Relaxed structures: Mo3O

Hydrostatic pressure was applied to Mo3O. The atoms and the lattice relaxed at each pressure.

Mo3O (P-31c), at 1.5 GPa, relaxed in PBEsol (VASP):
{"group": "P-31c", "cell": {"a": 4.968, "c": 9.739}, "sites": [["Mo", "12i", 0.0231, 0.3635, 0.1155], ["O", "2a", 0, 0, 0.25], ["O", "2d", "1/3", "2/3", 0.75]]}

Mo3O (P-31c), at 3 GPa, relaxed in PBEsol (VASP):
{"group": "P-31c", "cell": {"a": 4.954, "c": 9.741}, "sites": [["Mo", "12i", 0.0228, 0.3628, 0.1155], ["O", "2a", 0, 0, 0.25], ["O", "2d", "1/3", "2/3", 0.75]]}

Mo3O (P-31c), at 4.5 GPa, relaxed in PBEsol (VASP):
{"group": "P-31c", "cell": {"a": 4.939, "c": 9.746}, "sites": [["Mo", "12i", 0.0224, 0.3621, 0.1155], ["O", "2a", 0, 0, 0.25], ["O", "2d", "1/3", "2/3", 0.75]]}
